Monoclinic BaSrN6Cl2 from first principles

BaSrN6Cl2 was modelled from BaN3Cl (P21/m) by replacing 50% of the Ba by Sr in an ordered pattern.

Method
We optimised the atoms and lattice with plane-wave HSE06 in our DFT code, keeping the symmetry. For comparison we relaxed it with r2SCAN (our DFT code) and the hybrid B3LYP+SOC (our DFT code).

Computing times, on virtual CPUs of a shared AMD EPYC server
Method | k-points | One run
HSE06 (our DFT code) | 5×6×4 | 1.9 min on 2 CPUs
r2SCAN (our DFT code) | 5×6×4 | 77 s on 1 CPU
LAK (VASP) | 5×6×4 | not given
B3LYP+SOC (our DFT code) | 3×4×2 | 4.4 min on 2 CPUs
One run is the wall time to compute the 10-atom cell from scratch, at fixed geometry with those k-points, plus any analysis of its bands, orbitals and charges, which differs between methods. Semilocal runs correct the energies, forces and stresses of B3LYP+SOC (our DFT code) for a coarse k-mesh, and a single run's time leaves them out.

B3LYP is a global hybrid with parameters that were fitted to molecules.

Structure
data_BaSrN6Cl2
_symmetry_space_group_name_H-M 'Pm'
_symmetry_Int_Tables_number 6
_cell_length_a 5.509
_cell_length_b 4.402
_cell_length_c 7.775
_cell_angle_alpha 90
_cell_angle_beta 101.17
_cell_angle_gamma 90
loop_
_atom_site_label
_atom_site_fract_x
_atom_site_fract_y
_atom_site_fract_z
N1 0.1385 0.5 0.8924
N2 0.8672 0 0.1268
N3 0.3433 0.5 0.8704
N4 0.658 0 0.1387
N5 0.5459 0.5 0.8509
N6 0.4512 0 0.149
Cl1 0.7377 0.5 0.4381
Cl2 0.259 0 0.5378
Sr1 0.1839 0.5 0.2624
Ba1 0.8153 0 0.7335

Properties
Band gap (eV): HSE06 gives 5.45, r2SCAN gives 4.54, B3LYP+SOC gives 5.79
Formation energy (eV/atom): HSE06 gives −0.887, r2SCAN gives −1.048
Volume per atom (Å³): HSE06 gives 18.50, r2SCAN gives 18.23, B3LYP+SOC gives 19.21
Bulk modulus (GPa): B3LYP+SOC gives 36
Harmonic-mean electron mass (m_e): r2SCAN gives 1.099
Shear modulus (GPa): B3LYP+SOC gives 18

In HSE06 the gap is indirect.

Stability
At 0 K, HSE06 finds no imaginary vibration at the zone centre. Its HSE06 energy of mixing from BaN3Cl and SrN3Cl in the P21/m structure is +6 meV/atom.